Trigonal Sr2BN2I from first principles

This crystal was derived from Sr2BN2Br (R-3m) by replacing Br by I.

VASP relaxed the cell in PBEsol, with PBE PAW potentials (B, N, Sr_sv, I), a 520 eV cutoff, Gaussian smearing of 0.02 eV. That geometry also served for G0W0@PBE (VASP). A copy was also relaxed with the machine-learned potential PET-OMAD-S.

Computing times, on virtual CPUs of a shared server
Method | k-points | One run
PBEsol (VASP) | 7×7×7 | not given
GLLB-SC (GPAW) | 7×7×7 | 8.9 min on 2 CPUs
HSE06@PBE (GPAW) | 4×4×4 | 11 min on 4 CPUs
G0W0@PBE (VASP) | 3×3×3 | not given
PET-OMAD-S | n/a | under 1 s on 1 CPU
One run is the wall time to compute the 6-atom cell from scratch, at fixed geometry with those k-points, plus any analysis of its bands, orbitals and charges, which differs between methods.

The G0W0@PBE k-mesh misses a band edge, which was reached by a step of 0.13 eV along the PBEsol bands. Spin-orbit coupling is left out of the properties listed below, though the crystal holds I. The formation energy's elemental references include the I2 molecule.

data_Sr2BN2I
_symmetry_space_group_name_H-M 'R-3m'
_symmetry_Int_Tables_number 166
_cell_length_a 4.136
_cell_length_b 4.136
_cell_length_c 27.669
_cell_angle_alpha 90
_cell_angle_beta 90
_cell_angle_gamma 120
loop_
_atom_site_label
_atom_site_fract_x
_atom_site_fract_y
_atom_site_fract_z
B1 0 0 0.5
N1 0 0 0.4512
I1 0 0 0
Sr1 0 0 0.2438

Property | Method and value
Band gap (eV) | PBEsol gives 2.44, G0W0@PBE gives 3.83
Formation energy (eV/atom) | PBEsol gives −1.387, PET-OMAD-S gives −1.381
Volume per atom (Å³) | PBEsol gives 22.77, PET-OMAD-S gives 22.66
Mean static permittivity | PBEsol gives 8.0
Bulk modulus (GPa) | PBEsol gives 46, PET-OMAD-S gives 43
Harmonic-mean electron mass (m_e) | PBEsol gives 0.371

In PBEsol the gap is indirect; the valence edge is mainly N p. GLLB-SC in the program GPAW disagrees on the band gap, giving 5.17 eV. BLYP in the program Quantum ESPRESSO disagrees on the volume per atom, giving 24.85 Å³.

At 0 K, PBEsol finds no imaginary vibration at the zone centre.